Relaxed structures: Y6FeSb2

The amount of Sn in Y6FeSb2 was varied, by putting it in place of one Sb atom in cells of 27 and 18 atoms. In each cell the atoms and the lattice relaxed.

Sn substituting for Sb in Y6FeSb2 (P-62m), 16.7% Sn, spin-polarized, relaxed in PBEsol:
{"group": "R3", "cell": {"a": 14.041, "c": 12.319}, "sites": [["Fe", "9b", 0.0004, 0.3344, 0], ["Sb", "3a", 0, 0, 0.1659], ["Sb", "3a", 0, 0, 0.8339], ["Sb", "9b", 0.0002, 0.6668, 0.8334], ["Sn", "3a", 0, 0, 0.5002], ["Y", "9b", 0.0659, 0.8663, 0.6676], ["Y", "9b", 0.066, 0.8664, 0.3328], ["Y", "9b", 0.0663, 0.8667, 0.9996], ["Y", "9b", 0.1555, 0.4111, 0.8325], ["Y", "9b", 0.1561, 0.4113, 0.5006], ["Y", "9b", 0.158, 0.4129, 0.1669]]}

Sn substituting for Sb in Y6FeSb2 (P-62m), 25% Sn, spin-polarized, relaxed in PBEsol:
{"group": "P-6", "cell": {"a": 8.098, "c": 8.24}, "sites": [["Fe", "2g", 0, 0, 0.2502], ["Sb", "1c", "1/3", "2/3", 0], ["Sb", "1d", "1/3", "2/3", 0.5], ["Sb", "1f", "2/3", "1/3", 0.5], ["Sn", "1e", "2/3", "1/3", 0], ["Y", "3j", 0.2363, 0.0016, 0], ["Y", "3k", 0.0007, 0.2343, 0.5], ["Y", "6l", 0.4013, 0.401, 0.2503]]}
